Crystal record: Zr2MnCu (P4/mmm)

The starting structure is a calculated one from the Alexandria database (agm003177844).

The geometry is from r2SCAN (our DFT code, 500 eV cutoff) under symmetry constraints. Single-point runs followed with the hybrid HSE06 (our DFT code) and PBEsol+SOC (VASP). Values from PBEsol (our DFT code) follow a separate relaxation.

Computing times, on virtual CPUs of a shared AMD EPYC server
Method | k-points | One run
r2SCAN (our DFT code) | 12×12×6 | 32 s on 1 CPU
r2SCAN (VASP) | 12×12×6 | not given
PBEsol (our DFT code) | 12×12×6 | 29 s on 1 CPU
PBEsol+SOC (VASP) | 12×12×6 | not given
TASK (VASP) | 12×12×6 | not given
r2SCAN (our DFT code, second run) | 12×12×6 | 31 s on 1 CPU
HSE06 (our DFT code) | 11×11×6 | 39 s on 6 CPUs
One run is the wall time to compute the 4-atom cell from scratch, at fixed geometry with those k-points, plus any analysis of its bands, orbitals and charges, which differs between methods.

The properties listed below are for a state with no moment on Mn. The formation energy's elemental references include antiferromagnetic fcc Mn. The Fermi velocity is from interpolated bands, which at times puts it 10 to 20% too low. HSE06 tends to make a metal's bands too wide and its moments too large, so a GGA is often nearer to measurement. The density of states is a broadened average over interpolated bands, and can be 20% or more from the value at the Fermi level itself.

The crystal is tetragonal (P4/mmm). Its primitive cell in JSON:
{"lattice_angstrom": [[3.2237, 0.0, 0.0], [0.0, 3.2237, 0.0], [0.0, 0.0, 6.421]], "species": ["Mn", "Cu", "Zr", "Zr"], "fractional": [[0.5, 0.5, 0.0], [0.5, 0.5, 0.5], [0.0, 0.0, 0.2385], [0.0, 0.0, 0.7615]]}

Property | Method and value
Formation energy (eV/atom) | r2SCAN gives −0.037, PBEsol gives −0.127
Volume per atom (Å³) | r2SCAN gives 16.68, PBEsol gives 16.18
Bulk modulus (GPa) | PBEsol gives 145
Density of states at E_F (states/eV per atom) | r2SCAN gives 0.83, HSE06 gives 0.69, PBEsol gives 0.90, PBEsol+SOC gives 0.91
Shear modulus (GPa) | PBEsol gives 34
Debye temperature from elasticity (K) | PBEsol gives 279
Highest phonon at Γ (cm⁻¹) | PBEsol gives 241
Mean Fermi velocity (10⁵ m/s) | r2SCAN gives 3.8, HSE06 gives 4.3, PBEsol gives 3.5

It has no band gap in r2SCAN, and the states at the Fermi level are mainly Zr d and Mn d. It has none in HSE06 either.

At 0 K, PBEsol finds no imaginary vibration at the zone centre.